Relaxed structures: In5CN4

In In5CN4, a fraction x of the N atoms was replaced by P. Every composition used one cell of 10 atoms with 4 of these sites, and the atoms and the lattice relaxed.

In5CP2N2 (C2/m), unstable to distortion according to a learned potential, relaxed in PBEsol (VASP):
{"group": "C2/m", "cell": {"a": 11.12, "b": 5.095, "c": 7.847, "beta": 134.28}, "sites": [["C", "2b", 0, 0.5, 0], ["In", "2a", 0, 0, 0], ["In", "4i", 0.1164, 0.5, 0.8538], ["In", "4i", 0.1768, 0, 0.593], ["N", "4i", 0.1055, 0, 0.8075], ["P", "4i", 0.191, 0.5, 0.5947]]}

In5CP2N2 (C2/m), unstable to distortion according to a learned potential, relaxed in r2SCAN (VASP):
{"group": "C2/m", "cell": {"a": 11.203, "b": 5.111, "c": 7.879, "beta": 134.28}, "sites": [["C", "2b", 0, 0.5, 0], ["In", "2a", 0, 0, 0], ["In", "4i", 0.1165, 0.5, 0.8539], ["In", "4i", 0.1749, 0, 0.5904], ["N", "4i", 0.1062, 0, 0.807], ["P", "4i", 0.193, 0.5, 0.597]]}

In5CP4 (I4/m), unstable to distortion according to a learned potential, relaxed in r2SCAN (VASP):
{"group": "I4/m", "cell": {"a": 8.502, "c": 5.367}, "sites": [["C", "2b", 0, 0, 0.5], ["In", "2a", 0, 0, 0], ["In", "8h", 0.09, 0.267, 0.5], ["P", "8h", 0.0991, 0.3007, 0]]}
